Relaxed structures: Mn2SSe

In strained Mn2SSe, one Se atom in 9 was replaced by P or Br. All runs used one cell of 36 atoms, in which the atoms and the lattice normal to the strained plane relaxed.

Mn2SSe (C2/m), under +3.6% of biaxial strain in the (11-20) plane ({110} on the underlying cubic axes), spin-polarized, not the ground state, relaxed in PBEsol:
{"group": "C2/m", "cell": {"a": 6.426, "b": 3.513, "c": 6.445, "beta": 109.41}, "sites": [["Mn", "4i", 0.2441, 0, 0.2313], ["S", "2b", 0, 0.5, 0], ["Se", "2c", 0, 0, 0.5]]}

P substituting for Se in Mn2SSe (C2/m), under +3.6% of biaxial strain in the (11-20) plane ({110} on the underlying cubic axes), 1 in 9, spin-polarized, not the ground state, relaxed in PBEsol:
{"group": "C2/m", "cell": {"a": 12.344, "b": 10.449, "c": 10.505, "beta": 115.36}, "sites": [["Mn", "4i", 0.0106, 0.5, 0.769], ["Mn", "4i", 0.1586, 0, 0.5851], ["Mn", "4i", 0.1755, 0, 0.0815], ["Mn", "8j", 0.0085, 0.1664, 0.7474], ["Mn", "8j", 0.1579, 0.3339, 0.5866], ["Mn", "8j", 0.1647, 0.3446, 0.075], ["P", "2b", 0, 0.5, 0], ["S", "2d", 0, 0.5, 0.5], ["S", "4h", 0, 0.1666, 0.5], ["S", "4i", 0.1672, 0, 0.8333], ["S", "8j", 0.169, 0.3307, 0.8353], ["Se", "4g", 0, 0.1674, 0], ["Se", "4i", 0.1665, 0, 0.3332], ["Se", "8j", 0.1659, 0.3339, 0.3322]]}

Br substituting for Se in Mn2SSe (C2/m), under +3.6% of biaxial strain in the (11-20) plane ({110} on the underlying cubic axes), 1 in 9, spin-polarized, not the ground state, relaxed in PBEsol:
{"group": "C2/m", "cell": {"a": 12.344, "b": 10.596, "c": 10.505, "beta": 115.36}, "sites": [["Br", "2b", 0, 0.5, 0], ["Mn", "4i", 0.0048, 0.5, 0.7346], ["Mn", "4i", 0.1583, 0, 0.5859], ["Mn", "4i", 0.1747, 0, 0.0805], ["Mn", "8j", 0.0078, 0.1663, 0.748], ["Mn", "8j", 0.1584, 0.333, 0.5854], ["Mn", "8j", 0.1833, 0.3245, 0.0842], ["S", "2d", 0, 0.5, 0.5], ["S", "4h", 0, 0.1667, 0.5], ["S", "4i", 0.1673, 0, 0.834], ["S", "8j", 0.1615, 0.3373, 0.8323], ["Se", "4g", 0, 0.1679, 0], ["Se", "4i", 0.1675, 0, 0.3334], ["Se", "8j", 0.1674, 0.3334, 0.3313]]}
